Relaxed structures: NbSiC2

In NbSiC2, every Si atom was replaced by Ga, Sn or Pb. Each began in the structure of NbSiC2, and the atoms and the lattice relaxed within its symmetry.

NbSiC2 (P-3m1), relaxed in PBEsol (VASP):
{"group": "P-3m1", "cell": {"a": 3.478, "c": 8.843}, "sites": [["C", "2d", "1/3", "2/3", 0.1379], ["C", "2d", "1/3", "2/3", 0.6125], ["Nb", "2d", "1/3", "2/3", 0.8807], ["Si", "2d", "1/3", "2/3", 0.3841]]}

NbGaC2 (P-3m1), held on the lattice of NbSiC2, relaxed in PBEsol (VASP):
{"group": "P-3m1", "cell": {"a": 3.478, "c": 8.841}, "sites": [["C", "2d", "1/3", "2/3", 0.1116], ["C", "2d", "1/3", "2/3", 0.6297], ["Ga", "2d", "1/3", "2/3", 0.3865], ["Nb", "2d", "1/3", "2/3", 0.8646]]}
